Relaxed structures from a DFT study of Co on Ti's site in SrTiO3 (Pm-3m)

They can include metastable forms and reference structures, such as a clean host or a free molecule. Learned potentials proposed many of the starting structures, and made any amorphous part.

A periodic cell (CoO36Sr12Ti11, charge -1), relaxed in r2SCAN:
60
Lattice="3.9067 7.8133 3.9067 3.9067 3.9067 -7.8133 -3.9067 7.8133 -3.9067" pbc="T T T"
Sr 0.02 11.738 -11.698
O 1.949 7.819 -9.767
O -0.004 9.773 -9.763
O 1.952 15.61 -9.767
O 1.953 5.86 -7.814
Sr 3.93 7.792 -7.788
O 1.953 9.769 -7.812
Sr 0.023 11.741 -7.843
O 1.948 13.674 -7.831
O 0.008 5.859 -5.861
Ti 2.005 5.864 -5.855
O 3.923 5.852 -5.861
O -1.952 7.812 -5.861
O 1.956 7.814 -5.863
Ti 5.864 9.725 -5.853
O 0.002 9.765 -5.86
Ti 1.956 9.767 -5.863
O 3.903 9.765 -5.86
O 1.951 11.719 -5.865
Ti 1.947 13.668 -5.912
O 3.906 13.672 -5.867
Ti 5.858 13.673 -5.861
O 1.952 15.627 -5.859
Ti -1.951 9.769 -5.809
O 1.948 1.952 -3.898
O 1.955 5.859 -3.903
Sr -0.028 7.832 -3.881
Sr 3.936 7.792 -3.934
O -1.949 9.762 -3.889
O 1.95 9.765 -3.911
O 5.859 9.765 -3.901
Sr -0.024 11.699 -3.874
Sr 3.911 11.717 -3.91
O 1.959 13.675 -3.916
Sr 3.905 15.627 -3.914
O 1.955 3.907 -1.95
Ti -1.959 5.902 -1.96
O 0.002 5.859 -1.956
O 3.902 5.862 -1.953
O -1.953 7.831 -1.955
O 1.949 7.812 -1.952
Co -1.953 9.768 -1.953
O -0.017 9.771 -1.954
Ti 1.901 9.761 -1.96
O 3.898 9.765 -1.952
O 1.959 11.72 -1.956
O 0.003 13.669 -1.956
Ti 1.968 13.672 -1.972
O -0.001 1.954 -1.948
Ti 1.949 5.859 -1.949
Ti 5.843 9.765 -1.937
O 5.854 11.72 -1.949
O 1.952 5.856 -0.001
Sr -0.024 7.832 -0.024
Sr 3.905 7.81 0.006
O 1.952 9.766 -0.002
Sr -0.025 11.701 -0.025
Sr 3.898 11.719 0.001
O 1.954 13.677 -0.006
O 1.956 7.808 1.952

A periodic cell (CoO36Sr12Ti11, charge -1, atomic moments summing to 2 μB), relaxed in r2SCAN:
60
Lattice="3.9067 7.8133 3.9067 3.9067 3.9067 -7.8133 -3.9067 7.8133 -3.9067" pbc="T T T"
Sr 0.013 11.739 -11.699
O 1.945 7.819 -9.765
O -0.003 9.782 -9.76
Ti 1.943 9.804 -9.773
Sr 3.921 7.793 -7.791
O -1.953 9.759 -7.792
O 1.942 9.772 -7.81
Sr 0.013 11.741 -7.843
O 1.945 13.674 -7.838
Ti 1.977 5.863 -5.856
O 3.843 5.859 -5.865
O 1.929 7.822 -5.862
Ti 1.959 9.764 -5.864
O 3.911 9.758 -5.873
O 1.954 11.718 -5.858
Ti 1.948 13.668 -5.899
O 3.905 13.664 -5.892
O 1.963 15.625 -5.86
Ti -1.95 9.77 -5.822
O 0 9.775 -5.838
O 1.925 5.856 -3.9
Sr -0.02 7.835 -3.884
Sr 3.925 7.79 -3.93
O -1.947 9.764 -3.882
O 1.98 9.769 -3.914
O 5.864 9.764 -3.905
Sr -0.015 11.698 -3.878
Sr 3.91 11.716 -3.909
O 1.952 13.68 -3.928
O 5.826 13.671 -3.914
Sr 3.905 15.631 -3.913
O 1.951 3.908 -1.956
O 3.906 5.851 -1.976
O -1.954 7.835 -1.954
O 1.977 7.804 -1.952
O 3.923 9.748 -1.951
Co -1.954 9.766 -1.954
Ti 1.928 9.762 -1.958
O -1.954 11.697 -1.954
O 1.986 11.725 -1.956
O 5.826 11.714 -1.951
O 0.001 13.657 -1.961
Ti 1.968 13.671 -1.969
O 3.89 13.691 -1.957
O 1.942 15.627 -1.954
O 0 1.961 -1.922
O -0.005 5.867 -1.942
Ti 1.945 5.861 -1.95
O 0.063 9.766 -1.949
Ti 5.843 9.767 -1.938
O 1.964 5.853 -0.003
Sr -0.016 7.832 -0.023
Sr 3.907 7.807 0.006
O 1.986 9.768 0.007
Sr -0.015 11.7 -0.022
Sr 3.901 11.722 0.001
O 1.948 13.675 -0.002
Ti 1.962 5.822 1.959
O 1.96 7.806 1.951
Ti 1.952 9.766 1.953

A periodic cell (CoO36Sr12Ti11, charge -1, atomic moments summing to 4 μB), relaxed in r2SCAN:
60
Lattice="3.9067 7.8133 3.9067 3.9067 3.9067 -7.8133 -3.9067 7.8133 -3.9067" pbc="T T T"
Sr 0.016 11.735 -11.701
Ti 1.942 9.787 -9.769
Sr 0.005 7.812 -7.817
Sr 3.924 7.797 -7.794
O 1.942 9.747 -7.804
Sr 0.015 11.735 -7.838
O 1.947 13.672 -7.835
O -0.012 5.877 -5.859
Ti 1.982 5.862 -5.855
O 3.851 5.855 -5.861
O 5.858 7.868 -5.86
Ti 1.96 9.765 -5.862
O 3.899 9.792 -5.871
O 1.939 11.726 -5.875
O 0.001 13.667 -5.878
Ti 1.945 13.671 -5.871
O 3.899 13.667 -5.885
O 1.945 15.619 -5.88
O 5.853 15.611 -5.857
O 3.893 17.561 -5.854
O -1.946 7.82 -5.84
O 1.938 7.822 -5.846
Ti -1.947 9.768 -5.85
O -0.002 9.772 -5.843
O 1.932 5.848 -3.9
Sr -0.018 7.826 -3.889
Sr 3.922 7.799 -3.924
O -1.948 9.767 -3.885
O 1.974 9.778 -3.914
O 5.864 9.787 -3.906
Sr -0.017 11.704 -3.885
Sr 3.914 11.718 -3.906
O 1.953 13.684 -3.915
O 5.831 13.671 -3.905
O 1.952 17.568 -3.898
Ti 1.944 5.859 -1.952
O -1.953 7.757 -1.954
O 1.967 7.803 -1.967
O 3.917 9.748 -1.955
Co -1.954 9.766 -1.954
O 0.054 9.771 -1.953
Ti 1.923 9.763 -1.959
Ti 5.844 9.767 -1.952
O 1.981 11.728 -1.965
O 0.013 13.69 -1.959
Ti 1.968 13.671 -1.955
O 0.007 1.959 -1.928
O 1.967 3.9 -1.939
O 0.006 5.834 -1.943
O 5.831 11.711 -1.942
O 1.964 5.879 -0.01
Sr -0.019 7.829 -0.02
Sr 3.898 7.813 0.004
O 1.98 9.768 -0.002
Sr -0.018 11.704 -0.02
Sr 3.899 11.72 -0.002
O 1.948 13.651 -0.001
Ti 1.962 5.838 1.955
O 1.959 7.827 1.95
Ti 1.952 9.766 1.953

A periodic cell (CoO36Sr12Ti11, charge +1, atomic moments summing to 1.9 μB), relaxed in r2SCAN:
60
Lattice="3.9067 7.8133 3.9067 3.9067 3.9067 -7.8133 -3.9067 7.8133 -3.9067" pbc="T T T"
O 1.945 7.84 -9.773
Ti 1.954 9.7 -9.764
O 0.012 9.834 -9.768
O 1.942 15.452 -9.775
O 1.951 9.827 -7.833
Sr 0.004 11.744 -7.819
Sr 3.876 11.753 -7.841
O 1.949 13.683 -7.843
Sr 3.875 15.587 -7.843
O 3.935 5.845 -5.856
O 0.013 5.869 -5.862
Ti 1.963 5.865 -5.863
O 1.948 7.818 -5.895
O 3.925 9.709 -5.86
O -0.003 9.774 -5.86
Ti 1.951 9.766 -5.857
O 1.986 11.714 -5.853
O 0.002 13.664 -5.86
Ti 1.955 13.668 -5.87
O 3.92 13.666 -5.864
Ti 5.859 13.673 -5.86
Ti -1.957 9.771 -5.849
O 1.984 15.631 -5.841
O 1.953 1.96 -3.894
O -1.953 5.926 -3.895
O 1.953 5.869 -3.909
Sr -0.009 7.837 -3.902
Sr 3.913 7.788 -3.911
Sr -3.878 7.851 -3.878
O 5.859 9.7 -3.92
O -1.952 9.756 -3.878
O 1.953 9.756 -3.905
Sr -0.006 11.695 -3.901
Sr 3.886 11.728 -3.885
O 1.953 13.665 -3.921
O 5.864 13.676 -3.921
Sr 3.885 15.617 -3.887
O 1.92 3.912 -1.961
O -0.019 5.917 -1.954
Ti 1.953 5.859 -1.956
Co -1.955 9.766 -1.953
O -0.029 9.781 -1.958
O 3.893 9.757 -1.952
Ti 5.863 9.766 -1.959
O 5.838 11.715 -1.983
O -0.013 13.605 -1.954
O 1.922 15.622 -1.974
O 1.958 7.807 -1.919
O -1.942 7.987 -1.946
Ti 1.94 9.76 -1.95
O 1.975 11.724 -1.925
Ti 1.947 13.672 -1.947
Sr 0.028 3.871 0.028
O 1.954 5.799 0.019
Sr 3.927 7.822 -0.02
O 1.948 9.763 0.013
Sr 3.924 11.71 -0.021
Ti 1.951 5.926 1.951
O 1.96 7.785 1.958
O 3.892 9.772 1.955

A periodic cell (CoO36Sr12Ti11, charge +1, atomic moments summing to 3.8 μB), relaxed in r2SCAN:
60
Lattice="3.9067 7.8133 3.9067 3.9067 3.9067 -7.8133 -3.9067 7.8133 -3.9067" pbc="T T T"
O 1.942 7.844 -9.775
Ti 1.95 9.7 -9.768
O 0.018 9.848 -9.771
Co 1.951 13.672 -9.767
O 1.943 15.441 -9.773
O 1.952 9.837 -7.834
Sr -0.005 11.738 -7.813
Sr 3.882 11.747 -7.836
O 1.96 13.678 -7.792
Sr 3.882 15.596 -7.836
O 3.885 5.85 -5.866
O -0.006 5.885 -5.86
Ti 1.949 5.865 -5.859
O 1.928 7.827 -5.902
O 3.925 9.698 -5.86
Ti -1.953 9.771 -5.862
O -0.007 9.783 -5.86
Ti 1.955 9.766 -5.863
O 0.006 13.656 -5.861
Ti 1.951 13.667 -5.858
O 3.923 13.662 -5.859
O 1.992 11.705 -5.832
O 1.997 15.63 -5.821
O 1.955 1.975 -3.913
O -1.956 5.939 -3.889
O 1.953 5.879 -3.914
Sr -3.885 7.842 -3.885
Sr -0.002 7.832 -3.911
Sr 3.906 7.794 -3.902
O 1.953 9.746 -3.9
O 5.862 9.687 -3.926
O -1.96 9.761 -3.928
Sr 0.003 11.701 -3.907
Sr 3.884 11.727 -3.882
O 1.951 13.651 -3.901
O 5.86 13.68 -3.923
Sr 3.881 15.619 -3.885
O 1.914 3.92 -1.982
O -0.019 5.927 -1.954
Ti 1.949 5.859 -1.951
O 3.912 9.742 -1.954
Ti 1.954 9.76 -1.954
Ti 5.862 9.767 -1.958
O 5.818 11.716 -1.995
O -0.019 13.591 -1.95
O 1.909 15.623 -1.994
O 1.978 7.799 -1.912
O -1.944 7.997 -1.947
O 0.02 9.775 -1.949
O 1.995 11.723 -1.913
Ti 1.948 13.672 -1.949
Sr 0.022 3.877 0.022
O 1.954 5.787 0.019
Sr 3.93 7.82 -0.022
O 1.952 9.759 0.016
Sr 3.927 11.712 -0.024
Ti 1.954 5.925 1.955
O 1.963 7.782 1.96
Ti 1.952 9.766 1.953
O 3.89 9.777 1.951

A periodic cell (CoO36Sr12Ti11, charge +3, atomic moments summing to 3.8 μB), relaxed in r2SCAN:
60
Lattice="3.9067 7.8133 3.9067 3.9067 3.9067 -7.8133 -3.9067 7.8133 -3.9067" pbc="T T T"
O 1.445 12.044 -9.769
O 2.083 5.855 -7.786
O 1.984 9.841 -7.845
Sr 3.913 11.726 -7.775
O 2.044 13.709 -7.776
Sr 3.907 15.63 -7.786
Sr -0.055 11.662 -7.673
O 1.989 3.918 -5.869
O 4.346 5.292 -5.851
Ti 1.806 5.839 -5.872
O 0.013 5.893 -5.856
O 2.144 7.767 -5.876
Ti -1.989 9.739 -5.866
O 0.027 9.706 -5.894
Ti 1.952 9.752 -5.879
Ti 5.812 9.82 -5.874
Ti 5.847 13.636 -5.85
Ti 1.95 13.68 -5.889
O 3.925 17.542 -5.857
O 5.726 7.772 -5.84
O 3.911 9.816 -5.833
O 1.952 11.717 -5.834
O 3.951 13.696 -5.77
O 1.95 15.638 -5.834
Sr 0.02 7.823 -3.96
Sr 0.038 11.759 -3.974
O 1.962 1.976 -3.916
O -1.976 5.943 -3.882
O 2.044 5.875 -3.942
Sr 3.909 7.838 -3.855
O 5.868 9.743 -3.918
O -1.864 9.835 -3.922
O 1.908 9.753 -3.884
Sr 3.856 11.711 -3.93
O 1.955 13.675 -3.878
Sr 3.845 15.619 -3.906
O -1.88 3.921 -1.955
O 1.902 3.939 -1.969
Ti -1.954 5.723 -1.965
Ti 1.949 5.882 -1.97
O -0.047 6.059 -1.996
Ti 2.067 9.771 -1.951
O 3.914 9.802 -1.955
Co -1.753 9.955 -1.996
O -0.03 13.611 -1.965
Ti 1.865 13.654 -1.965
O 1.926 15.625 -1.952
O 3.901 5.868 -1.931
O 1.969 7.844 -1.924
O -0.05 9.786 -1.941
Ti 5.92 9.77 -1.95
O 1.955 11.725 -1.917
Sr 0.007 3.924 -0.053
O 1.91 5.825 0.007
Sr 3.926 7.803 -0.023
O 1.913 9.78 0.01
Sr 3.922 11.692 0.007
O 1.967 7.81 1.941
O 3.916 9.755 1.929
Sr 3.843 7.744 3.789

A periodic cell (CoO36Sr12Ti11, charge -3, atomic moments summing to 2.1 μB), relaxed in r2SCAN:
60
Lattice="3.9067 7.8133 3.9067 3.9067 3.9067 -7.8133 -3.9067 7.8133 -3.9067" pbc="T T T"
O 1.944 7.78 -9.535
Sr 0.033 11.744 -7.851
Sr 3.924 7.792 -7.782
O 1.956 9.973 -7.799
Sr 3.878 15.606 -7.841
O 1.96 13.448 -7.729
O 1.949 7.819 -6.08
O 1.962 15.62 -6.072
O 0.008 9.752 -5.874
Ti 1.959 9.776 -5.864
O 3.896 9.806 -5.87
Ti 1.945 13.665 -5.905
O 3.898 17.565 -5.857
O 3.829 5.844 -5.841
Ti 1.997 5.873 -5.849
Ti 5.865 9.738 -5.847
Ti -1.942 9.792 -5.82
O 3.906 13.656 -5.83
O 1.924 3.898 -5.629
O -1.96 7.808 -5.646
O 5.846 7.898 -5.648
O 1.922 11.704 -5.603
O -1.96 9.989 -3.993
O 1.921 6.096 -3.898
Sr -3.875 7.84 -3.885
Sr -0.031 7.849 -3.883
Sr 3.936 7.788 -3.928
O 1.983 9.528 -3.917
O 5.866 10.011 -3.899
Sr -0.032 11.708 -3.869
Sr 3.915 11.729 -3.905
O 5.86 13.446 -3.908
O 1.943 13.893 -3.881
Sr 3.904 15.627 -3.914
O 1.957 17.347 -3.931
O 1.981 3.913 -2.214
O -1.943 7.724 -2.167
O 1.984 11.716 -2.184
Ti -1.958 5.887 -1.968
Ti 1.947 5.866 -1.95
O 3.929 9.734 -1.957
Co -1.955 9.766 -1.955
O 0.075 9.774 -1.974
Ti 1.908 9.77 -1.967
O 0.006 13.679 -1.953
Ti 1.967 13.687 -1.968
O 3.883 13.688 -1.951
O 0.008 5.811 -1.943
O 3.895 5.867 -1.941
Ti 5.844 9.772 -1.934
O 1.953 7.798 -1.737
O 1.95 5.648 -0.015
Sr -0.014 7.842 -0.034
Sr 3.904 7.823 0.005
O 1.951 9.989 0.002
Sr 3.896 11.72 -0.004
O 1.944 13.421 -0.004
O 1.959 7.837 1.725
O 3.903 9.777 1.929
Ti 1.955 9.764 1.952

A periodic cell (CoO36Sr12Ti11, charge -2, atomic moments summing to 1 μB), relaxed in r2SCAN:
60
Lattice="3.9067 7.8133 3.9067 3.9067 3.9067 -7.8133 -3.9067 7.8133 -3.9067" pbc="T T T"
O 1.943 7.784 -9.559
Sr 0.007 7.815 -7.816
Sr 3.931 7.793 -7.787
O 1.963 9.947 -7.801
Sr 0.038 11.74 -7.841
Sr 3.873 15.613 -7.838
O 1.961 13.47 -7.737
O 1.983 7.808 -6.059
O 1.958 15.63 -6.048
O 0.006 5.868 -5.86
Ti 2.032 5.869 -5.853
O 0.008 9.733 -5.887
Ti 1.954 9.773 -5.862
O 3.89 9.817 -5.855
Ti 1.947 13.669 -5.907
O 3.902 17.566 -5.864
O 3.925 5.836 -5.847
Ti 5.866 9.735 -5.844
Ti -1.945 9.784 -5.816
O 3.905 13.654 -5.817
O -1.959 7.801 -5.672
O 5.839 7.893 -5.666
O 1.946 3.907 -5.647
O 1.914 11.705 -5.63
O -1.961 9.963 -3.984
O 1.954 6.072 -3.906
Sr -3.871 7.83 -3.887
Sr -0.028 7.834 -3.888
Sr 3.932 7.796 -3.929
O 1.95 9.548 -3.908
O 5.856 9.987 -3.898
Sr -0.038 11.708 -3.877
Sr 3.914 11.73 -3.9
O 5.889 13.465 -3.9
O 1.95 13.871 -3.882
O 1.954 17.372 -3.931
O 1.989 3.914 -2.186
O 1.96 11.712 -2.166
O -1.935 7.731 -2.147
O 0.013 5.804 -1.958
Ti -1.959 5.891 -1.971
Ti 1.952 5.864 -1.952
O 3.898 9.749 -1.956
Co -1.954 9.767 -1.954
O -0.021 9.787 -1.97
Ti 1.873 9.77 -1.961
Ti 1.974 13.681 -1.975
O 3.896 5.888 -1.927
Ti 5.839 9.772 -1.93
O 0.002 13.681 -1.948
O 1.92 7.812 -1.758
O 1.942 5.676 -0.014
Sr -0.023 7.838 -0.025
Sr 3.898 7.817 0.005
O 1.922 9.969 -0.006
Sr 3.898 11.714 -0.008
O 1.954 13.446 -0.008
O 1.96 7.837 1.746
O 3.906 9.781 1.912
Ti 1.955 9.766 1.953

A periodic cell (CoO36Sr12Ti11, charge -2, atomic moments summing to 3 μB), relaxed in r2SCAN:
60
Lattice="3.9067 7.8133 3.9067 3.9067 3.9067 -7.8133 -3.9067 7.8133 -3.9067" pbc="T T T"
O -0.005 9.775 -9.767
O 1.931 7.787 -9.553
Sr 3.925 7.794 -7.785
O 1.956 9.953 -7.801
Sr 0.03 11.738 -7.844
Sr 3.879 15.613 -7.83
O 1.963 13.453 -7.731
O 1.97 7.817 -6.058
O 1.976 15.624 -6.054
O -0.014 5.893 -5.858
Ti 1.992 5.866 -5.852
O 0.006 9.734 -5.873
Ti 1.957 9.776 -5.866
O 3.896 9.823 -5.869
Ti 1.948 13.665 -5.899
O 3.845 5.824 -5.844
Ti 5.866 9.742 -5.842
Ti -1.948 9.784 -5.823
O 3.907 13.641 -5.83
O -1.978 7.809 -5.666
O 5.829 7.899 -5.658
O 1.909 3.902 -5.646
O 1.907 11.706 -5.618
O -1.964 9.984 -3.99
O 1.93 6.078 -3.901
Sr -3.88 7.829 -3.891
Sr -0.024 7.834 -3.897
Sr 3.929 7.798 -3.917
O 1.974 9.545 -3.913
O 5.863 9.999 -3.902
Sr -0.03 11.707 -3.876
Sr 3.913 11.725 -3.908
O 5.866 13.463 -3.904
O 1.947 13.875 -3.885
Sr 3.906 15.627 -3.911
O 1.958 17.371 -3.929
O 1.998 3.915 -2.197
O -1.924 7.725 -2.156
O 1.995 11.718 -2.167
Ti -1.959 5.883 -1.972
O 3.919 9.725 -1.956
Co -1.954 9.766 -1.954
O 0.06 9.797 -1.971
Ti 1.913 9.769 -1.962
O 0.002 13.661 -1.953
Ti 1.969 13.68 -1.972
O 0.009 5.8 -1.945
Ti 1.949 5.858 -1.948
O 3.899 5.888 -1.941
Ti 5.843 9.768 -1.934
O 1.935 7.803 -1.757
O 1.949 5.67 -0.013
Sr -0.019 7.835 -0.029
Sr 3.907 7.816 0.004
O 1.946 9.973 -0.003
Sr 3.898 11.718 0.001
O 1.948 13.437 -0.004
O 1.974 7.836 1.739
O 3.904 9.795 1.923
Ti 1.954 9.766 1.953

A periodic cell (CoO36Sr12Ti11, atomic moments summing to 1 μB), relaxed in r2SCAN:
60
Lattice="3.9067 7.8133 3.9067 3.9067 3.9067 -7.8133 -3.9067 7.8133 -3.9067" pbc="T T T"
O 1.935 7.836 -9.767
O -0.015 9.79 -9.755
Ti 1.943 9.757 -9.765
Co 1.948 13.672 -9.766
O 1.933 15.545 -9.77
O 1.937 13.672 -7.872
Sr 0.001 7.813 -7.809
O 1.948 9.798 -7.823
Sr 0.023 11.744 -7.836
Sr 3.864 11.746 -7.844
Sr 3.863 15.597 -7.846
O 3.93 5.842 -5.863
O 0.003 5.866 -5.858
Ti 1.998 5.866 -5.859
O 1.951 7.813 -5.879
O -0.01 9.76 -5.863
Ti 1.957 9.768 -5.855
O 3.897 9.754 -5.853
O 1.948 11.725 -5.875
Ti 1.943 13.67 -5.866
O 3.904 13.668 -5.875
Ti 5.853 13.669 -5.86
O 1.949 15.624 -5.876
Ti -1.952 9.769 -5.847
O -1.969 5.887 -3.903
O 1.953 5.854 -3.908
Sr -3.875 7.837 -3.878
Sr -0.03 7.837 -3.882
Sr 3.93 7.791 -3.926
O 5.851 9.738 -3.913
O -1.95 9.761 -3.852
O 1.935 9.77 -3.91
Sr -0.034 11.694 -3.879
Sr 3.906 11.716 -3.898
O 1.953 13.683 -3.927
O 5.845 13.671 -3.912
O -0.012 5.867 -1.965
Ti 1.94 5.858 -1.955
O 3.899 5.861 -1.956
O -1.949 7.891 -1.954
O -0.037 9.78 -1.953
Ti 1.907 9.76 -1.952
O 3.881 9.76 -1.958
Ti 5.845 9.768 -1.952
O 5.834 11.714 -1.966
O -0.008 13.65 -1.967
O -0.016 1.961 -1.939
O 1.94 3.9 -1.944
O 1.937 7.809 -1.941
O 1.954 11.725 -1.946
Ti 1.97 13.67 -1.95
O 1.93 15.629 -1.943
Sr 0.032 3.88 0.031
O 1.939 5.828 0.005
Sr 3.9 7.813 -0.002
O 1.95 9.767 0.004
O 5.838 9.753 0.016
Sr 3.906 11.715 -0.005
Ti 1.961 5.864 1.953
O 1.951 7.79 1.952

A periodic cell (CoO36Sr12Ti11, atomic moments summing to 2.9 μB), relaxed in r2SCAN:
60
Lattice="3.9067 7.8133 3.9067 3.9067 3.9067 -7.8133 -3.9067 7.8133 -3.9067" pbc="T T T"
Sr 0.025 11.745 -11.69
O 1.936 7.839 -9.76
O 0.007 9.833 -9.758
Ti 1.942 9.758 -9.762
O 1.954 11.798 -9.762
Co 1.952 13.673 -9.767
O 1.949 13.68 -7.885
Sr -0.003 7.811 -7.807
Sr 3.934 7.789 -7.783
O -1.945 9.76 -7.782
O 1.921 9.781 -7.803
Sr 0.017 11.741 -7.839
Ti 1.96 5.861 -5.856
O 3.833 5.862 -5.868
O 1.917 7.824 -5.872
O 3.924 9.718 -5.886
Ti -1.952 9.774 -5.859
Ti 1.957 9.758 -5.86
O 1.98 11.714 -5.865
O 0.015 13.656 -5.92
Ti 1.95 13.665 -5.862
O 3.909 13.654 -5.925
O 1.999 15.625 -5.862
O -0.016 9.783 -5.8
O -1.962 5.869 -3.903
O 1.9 5.862 -3.904
Sr -0.018 7.832 -3.885
Sr 3.922 7.794 -3.929
O 2.005 9.763 -3.909
O 5.867 9.757 -3.911
Sr -0.019 11.698 -3.883
Sr 3.902 11.72 -3.898
O 1.944 13.679 -3.939
O 5.798 13.666 -3.922
O -1.95 9.758 -3.836
Ti 1.948 5.867 -1.954
Ti 1.945 9.764 -1.958
Ti 5.845 9.767 -1.966
O -1.955 11.64 -1.959
O 2.004 11.721 -1.958
O -0.009 13.606 -1.962
O 3.873 13.708 -1.963
O 1.907 15.627 -1.952
O -0.003 1.971 -1.889
O 1.926 3.911 -1.948
O -0.018 5.907 -1.928
O 1.989 7.802 -1.941
O 3.939 9.731 -1.945
O 0.073 9.763 -1.946
O 5.808 11.718 -1.949
Ti 1.966 13.672 -1.942
O 1.984 5.843 -0.011
Sr -0.029 7.836 -0.03
Sr 3.908 7.815 -0.008
O 2.014 9.773 0.015
Sr -0.027 11.694 -0.031
Sr 3.909 11.718 -0.008
Ti 1.963 5.867 1.948
O 1.97 7.787 1.947
Ti 1.952 9.766 1.953

A periodic cell (CoO36Sr12Ti11, atomic moments summing to 4.8 μB), relaxed in r2SCAN:
60
Lattice="3.9067 7.8133 3.9067 3.9067 3.9067 -7.8133 -3.9067 7.8133 -3.9067" pbc="T T T"
O 0 9.806 -9.77
Ti 1.942 9.762 -9.764
Sr 0.004 7.814 -7.814
O -1.948 9.759 -7.812
O 1.937 9.781 -7.814
Sr 0.011 11.731 -7.821
Sr 3.89 11.73 -7.824
O 1.961 13.665 -7.825
Sr 3.892 15.618 -7.824
O 3.893 5.842 -5.857
O -0.007 5.886 -5.867
Ti 1.964 5.859 -5.86
O 1.964 7.816 -5.869
O 5.842 7.791 -5.854
Ti -1.951 9.768 -5.862
Ti 1.958 9.764 -5.86
O 3.91 9.77 -5.872
O 1.941 11.716 -5.854
O 3.908 13.648 -5.868
Ti 1.949 13.67 -5.86
O 1.985 15.624 -5.866
O 5.835 15.631 -5.856
O -0.006 9.747 -5.839
Sr -0.004 3.908 -3.904
O -1.947 5.863 -3.903
O 1.941 5.865 -3.906
Sr -3.895 7.819 -3.898
Sr -0.013 7.823 -3.897
Sr 3.917 7.803 -3.917
O -1.962 9.774 -3.894
O 1.965 9.76 -3.908
O 5.853 9.762 -3.911
Sr -0.013 11.709 -3.9
Sr 3.909 11.717 -3.91
O 1.947 13.679 -3.908
O 5.852 13.669 -3.909
O 1.965 3.909 -1.958
Ti 1.946 5.861 -1.954
O 3.912 5.878 -1.974
O -1.936 7.834 -1.959
Co -1.955 9.766 -1.954
O 0.013 9.783 -1.957
Ti 1.94 9.766 -1.954
Ti 5.847 9.766 -1.959
O 1.982 11.719 -1.958
O -0.003 1.977 -1.945
O -0.005 5.856 -1.943
O 1.942 7.809 -1.945
O 3.913 9.74 -1.947
O 5.83 11.719 -1.949
O -0.001 13.632 -1.95
Ti 1.964 13.673 -1.948
O 1.92 15.628 -1.947
Sr 0.014 3.896 0.009
O 1.968 5.845 0
Sr 3.902 7.811 -0.001
O 1.96 9.77 0.002
Ti 1.963 5.863 1.95
O 1.977 7.808 1.948
Ti 1.952 9.766 1.953

A periodic cell (CoO36Sr12Ti11, charge +2, atomic moments summing to 2.8 μB), relaxed in r2SCAN:
60
Lattice="3.9067 7.8133 3.9067 3.9067 3.9067 -7.8133 -3.9067 7.8133 -3.9067" pbc="T T T"
O 1.947 7.836 -9.77
O 0.016 9.822 -9.77
O 1.938 15.482 -9.776
O 1.957 13.684 -7.857
O 1.984 5.86 -7.817
O -1.947 9.769 -7.806
O 1.948 9.819 -7.828
Sr 0.001 11.743 -7.811
Sr 3.88 11.739 -7.834
Sr 3.878 15.596 -7.835
O 3.989 5.845 -5.863
O 0.009 5.862 -5.86
Ti 1.907 5.864 -5.859
O 1.962 7.813 -5.89
Ti -1.953 9.77 -5.888
O -0.007 9.763 -5.851
Ti 1.955 9.766 -5.866
Ti 5.853 9.83 -5.862
O 1.973 11.716 -5.857
O 0.006 13.675 -5.87
O 3.915 13.667 -5.855
O 3.916 9.723 -5.842
Ti 1.951 13.669 -5.832
O 1.982 15.633 -5.85
Sr 0.015 3.902 -3.915
O -1.954 5.915 -3.894
O 1.986 5.866 -3.925
Sr -3.88 7.844 -3.884
Sr -0.004 7.838 -3.907
Sr 3.908 7.789 -3.905
O 5.86 9.711 -3.92
O -1.957 9.755 -3.863
O 1.92 9.759 -3.89
Sr -0.002 11.695 -3.909
Sr 3.888 11.723 -3.899
O 1.946 13.669 -3.914
Sr 3.89 15.622 -3.896
O 1.933 3.91 -1.957
Ti -1.949 5.795 -1.952
O -0.011 5.902 -1.972
Co -1.954 9.766 -1.953
O -0.082 9.78 -1.951
Ti 1.997 9.761 -1.955
O 3.896 9.764 -1.955
Ti 5.884 9.767 -1.968
O 5.855 11.716 -1.981
O -0.018 13.617 -1.951
O 1.924 15.619 -1.964
Ti 1.95 5.86 -1.948
O 1.943 7.812 -1.924
O -1.939 7.958 -1.944
O 1.958 11.722 -1.926
Ti 1.926 13.671 -1.938
Sr 0.025 3.885 0.021
O 1.958 5.806 0.014
Sr 3.922 7.817 -0.014
O 1.921 9.765 0.004
O 3.897 9.771 1.948
O 1.959 7.79 1.956
Ti 1.952 9.767 1.953

A periodic cell (CoO36Sr12Ti11, charge +3, atomic moments summing to 3.6 μB), relaxed in r2SCAN:
60
Lattice="3.9067 7.8133 3.9067 3.9067 3.9067 -7.8133 -3.9067 7.8133 -3.9067" pbc="T T T"
Sr 0.019 11.757 -11.696
O 1.941 7.846 -9.768
O 0.001 9.817 -9.781
O 1.944 11.867 -9.769
Co 1.946 13.687 -9.756
O 1.917 15.499 -9.776
O 1.948 13.691 -7.872
O 1.98 5.871 -7.82
Sr -0.011 7.826 -7.795
Sr 3.924 7.806 -7.789
O -1.951 9.769 -7.807
O 1.935 9.82 -7.831
Sr 3.883 11.743 -7.818
Sr 0.012 11.753 -7.81
Sr 3.879 15.617 -7.816
Ti 1.904 5.871 -5.85
O 3.971 5.863 -5.852
O 1.945 7.816 -5.886
O 3.895 9.737 -5.851
Ti -1.957 9.778 -5.876
Ti 1.946 9.774 -5.853
O 1.951 11.731 -5.873
O 5.84 11.711 -5.864
O 1.949 15.639 -5.869
O -0.017 9.776 -5.849
Ti 5.85 9.846 -5.847
Ti 1.957 13.683 -5.806
O 3.898 13.682 -5.843
Ti 5.857 13.689 -5.848
Sr 0.014 3.913 -3.897
O -1.955 5.912 -3.902
O 1.963 5.872 -3.924
Sr -0.014 7.84 -3.893
Sr 3.916 7.803 -3.898
O 5.829 9.731 -3.916
O -1.977 9.766 -3.866
O 1.906 9.775 -3.895
Sr -0.02 11.715 -3.891
Sr 3.895 11.732 -3.893
O 1.928 13.688 -3.917
O 1.916 3.919 -1.954
O -0.022 5.905 -1.967
O 3.893 5.873 -1.968
O -0.125 9.782 -1.964
Ti 5.902 9.781 -1.959
O 5.848 11.726 -1.976
O 3.899 13.673 -1.961
O 1.922 15.629 -1.958
Ti -1.943 5.811 -1.942
Ti 1.962 5.872 -1.932
O 1.912 7.828 -1.941
Ti 2.02 9.769 -1.939
O 3.882 9.78 -1.941
O 1.921 11.725 -1.945
O -0.033 13.638 -1.946
Ti 1.92 13.675 -1.916
O 1.939 5.825 0.013
Sr 3.912 7.819 0.005
O 1.884 9.777 -0.008
O 3.88 9.774 1.926
